Mn2CoPdGe2 (P-6m2)

Mn2CoPdGe2 was derived from Mn2CoNiGe2 (P-6m2; itself made from MnNiGe by substitution) by replacing Ni by Pd.

How was it computed?
GPAW relaxed the cell in PBEsol, with GPAW's PBE PAW data sets, plane waves to 650 eV, Gaussian smearing of 0.1 eV. A copy was also relaxed with the machine-learned potential MACE-MPA-0.

Computing times, on virtual CPUs of a shared server
Method | k-points | One run
PBEsol (GPAW) | 10×10×7 | 1.8 min on 6 CPUs
MACE-MPA-0 | n/a | under 1 s on 1 CPU
One run is the wall time to compute the 6-atom cell from scratch, at fixed geometry with those k-points, plus any analysis of its bands, orbitals and charges, which differs between methods.

The density of states is a broadened average over interpolated bands, and can be 20% or more from the value at the Fermi level itself. The formation energy's elemental references include antiferromagnetic fcc Mn. Bulk Mn2CoPdGe2 was computed with parallel spins. At its relaxed geometry under PBEsol, one antiparallel start ends within 15 meV per magnetic atom, so the true order is left open.

Where are the atoms?
The crystal is hexagonal (P-6m2). Its primitive cell in extended XYZ format, in Å:
6
Lattice="4.149 0 0 -2.0745 3.5931 0 0 0 5.2225" pbc="T T T"
Mn 2.074 1.198 1.247
Mn 2.074 1.198 3.976
Co 0 2.395 0
Pd 0 0 2.611
Ge 0 2.395 2.611
Ge 0 0 0

What does the calculation predict?
Formation energy (eV/atom): PBEsol gives −0.175, MACE-MPA-0 gives −0.209
Spin moment per atom (μB): PBEsol gives 1.01
Volume per atom (Å³): PBEsol gives 12.98, MACE-MPA-0 gives 13.81
Bulk modulus (GPa): MACE-MPA-0 gives 131
Density of states at E_F (states/eV per atom): PBEsol gives 0.75

It has no band gap in PBEsol, and the states at the Fermi level are mainly Mn d and Co d.

What is known of its stability?
At 0 K, MACE-MPA-0 finds it unstable, with imaginary vibration at the zone centre (down to 44i cm⁻¹).